Relaxed structures: Ti4MnAu3

One point defect at a time was put into Ti4MnAu3: Au-on-Ti antisite (13-fold site); Ti-on-Au antisite (12-fold site); Ti-on-Au antisite (13-fold site). The perfect cell has 32 atoms. Its lattice was held, and the atoms relaxed.

Ti4MnAu3 (P4/mmm), spin-polarized, relaxed in PBEsol:
{"group": "P4/mmm", "cell": {"a": 2.957, "c": 14.192}, "sites": [["Au", "1d", 0.5, 0.5, 0.5], ["Au", "2h", 0.5, 0.5, 0.2309], ["Mn", "1c", 0.5, 0.5, 0], ["Ti", "2g", 0, 0, 0.0992], ["Ti", "2g", 0, 0, 0.3665]]}

A neutral Au-on-Ti antisite (13-fold site) in Ti4MnAu3 (P4/mmm), 32-atom cell, spin-polarized, relaxed in PBEsol:
{"group": "I4mm", "cell": {"a": 5.915, "c": 28.384}, "sites": [["Au", "2a", 0, 0, 0.0514], ["Au", "8c", 0.2458, 0.2458, 0.8847], ["Au", "8c", 0.2465, 0.2465, 0.6175], ["Au", "8c", 0.249, 0.249, 0.2505], ["Mn", "8c", 0.2423, 0.2423, 0.4979], ["Ti", "2a", 0, 0, 0.1827], ["Ti", "2a", 0, 0, 0.3175], ["Ti", "2a", 0, 0, 0.4467], ["Ti", "2a", 0, 0, 0.547], ["Ti", "2a", 0, 0, 0.6825], ["Ti", "2a", 0, 0, 0.8158], ["Ti", "2a", 0, 0, 0.9539], ["Ti", "4b", 0, 0.5, 0.049], ["Ti", "4b", 0, 0.5, 0.1845], ["Ti", "4b", 0, 0.5, 0.317], ["Ti", "4b", 0, 0.5, 0.4498]]}

A neutral Au-on-Ti antisite (13-fold site) in Ti4MnAu3 (P4/mmm), 32-atom cell, spin-polarized, relaxed in r2SCAN (doubtful):
{"group": "I4mm", "cell": {"a": 5.989, "c": 28.476}, "sites": [["Au", "2a", 0, 0, 0.0511], ["Au", "8c", 0.2471, 0.2471, 0.8838], ["Au", "8c", 0.2472, 0.2472, 0.6181], ["Au", "8c", 0.2494, 0.2494, 0.2501], ["Mn", "8c", 0.2421, 0.2421, 0.4987], ["Ti", "2a", 0, 0, 0.1831], ["Ti", "2a", 0, 0, 0.3171], ["Ti", "2a", 0, 0, 0.4452], ["Ti", "2a", 0, 0, 0.5496], ["Ti", "2a", 0, 0, 0.6827], ["Ti", "2a", 0, 0, 0.8163], ["Ti", "2a", 0, 0, 0.9506], ["Ti", "4b", 0, 0.5, 0.0518], ["Ti", "4b", 0, 0.5, 0.1843], ["Ti", "4b", 0, 0.5, 0.3164], ["Ti", "4b", 0, 0.5, 0.4483]]}

A neutral Ti-on-Au antisite (12-fold site) in Ti4MnAu3 (P4/mmm), 32-atom cell, spin-polarized, relaxed in PBEsol:
{"group": "I4/mmm", "cell": {"a": 5.915, "c": 28.384}, "sites": [["Au", "2a", 0, 0, 0], ["Au", "4c", 0, 0.5, 0], ["Au", "4e", 0, 0, 0.1353], ["Au", "4e", 0, 0, 0.3684], ["Au", "8g", 0, 0.5, 0.1339], ["Mn", "4d", 0, 0.5, 0.25], ["Mn", "4e", 0, 0, 0.2489], ["Ti", "2b", 0, 0, 0.5], ["Ti", "16m", 0.2477, 0.2477, 0.2997], ["Ti", "16m", 0.25, 0.25, 0.4342]]}

A neutral Ti-on-Au antisite (12-fold site) in Ti4MnAu3 (P4/mmm), 32-atom cell, spin-polarized, relaxed in r2SCAN (doubtful):
{"group": "I4/mmm", "cell": {"a": 5.989, "c": 28.476}, "sites": [["Au", "2a", 0, 0, 0], ["Au", "4c", 0, 0.5, 0], ["Au", "4e", 0, 0, 0.1375], ["Au", "4e", 0, 0, 0.3712], ["Au", "8g", 0, 0.5, 0.1365], ["Mn", "4d", 0, 0.5, 0.25], ["Mn", "4e", 0, 0, 0.2488], ["Ti", "2b", 0, 0, 0.5], ["Ti", "16m", 0.2441, 0.2441, 0.0674], ["Ti", "16m", 0.246, 0.246, 0.2997]]}

A neutral Ti-on-Au antisite (13-fold site) in Ti4MnAu3 (P4/mmm), 32-atom cell, spin-polarized, relaxed in PBEsol:
{"group": "I4mm", "cell": {"a": 5.915, "c": 28.384}, "sites": [["Au", "2a", 0, 0, 0.0008], ["Au", "2a", 0, 0, 0.1348], ["Au", "2a", 0, 0, 0.4961], ["Au", "2a", 0, 0, 0.6325], ["Au", "2a", 0, 0, 0.8652], ["Au", "4b", 0, 0.5, 0.135], ["Au", "4b", 0, 0.5, 0.3653], ["Au", "4b", 0, 0.5, 0.4994], ["Mn", "2a", 0, 0, 0.2511], ["Mn", "2a", 0, 0, 0.7513], ["Mn", "4b", 0, 0.5, 0.2497], ["Ti", "2a", 0, 0, 0.3713], ["Ti", "8c", 0.2474, 0.2474, 0.9323], ["Ti", "8c", 0.2475, 0.2475, 0.3003], ["Ti", "8c", 0.2489, 0.2489, 0.7007], ["Ti", "8c", 0.2498, 0.2498, 0.0663]]}

A neutral Ti-on-Au antisite (13-fold site) in Ti4MnAu3 (P4/mmm), 32-atom cell, spin-polarized, relaxed in r2SCAN (doubtful):
{"group": "I4mm", "cell": {"a": 5.989, "c": 28.476}, "sites": [["Au", "2a", 0, 0, 0.0018], ["Au", "2a", 0, 0, 0.1358], ["Au", "2a", 0, 0, 0.4928], ["Au", "2a", 0, 0, 0.6357], ["Au", "2a", 0, 0, 0.861], ["Au", "4b", 0, 0.5, 0.0008], ["Au", "4b", 0, 0.5, 0.1354], ["Au", "4b", 0, 0.5, 0.3656], ["Mn", "2a", 0, 0, 0.2507], ["Mn", "2a", 0, 0, 0.7499], ["Mn", "4b", 0, 0.5, 0.2495], ["Ti", "2a", 0, 0, 0.3683], ["Ti", "8c", 0.2394, 0.2394, 0.933], ["Ti", "8c", 0.2465, 0.2465, 0.5669], ["Ti", "8c", 0.2474, 0.2474, 0.3], ["Ti", "8c", 0.2498, 0.2498, 0.7004]]}
